Relaxed structures: SnCO4

In SnCO4, every O atom was replaced by S or Se. Each began in the structure of SnCO4, and the atoms and the lattice relaxed within its symmetry.

SnCS4 (C2/m), unstable to distortion according to a learned potential, relaxed in PBEsol:
{"group": "C2/m", "cell": {"a": 12.171, "b": 6.068, "c": 7.586, "beta": 92.97}, "sites": [["C", "4i", 0.1872, 0, 0.7128], ["S", "2a", 0, 0, 0], ["S", "2c", 0, 0, 0.5], ["S", "4i", 0.2019, 0.5, 0.1368], ["S", "8j", 0.1285, 0.2387, 0.6394], ["Sn", "4i", 0.1735, 0, 0.1748]]}
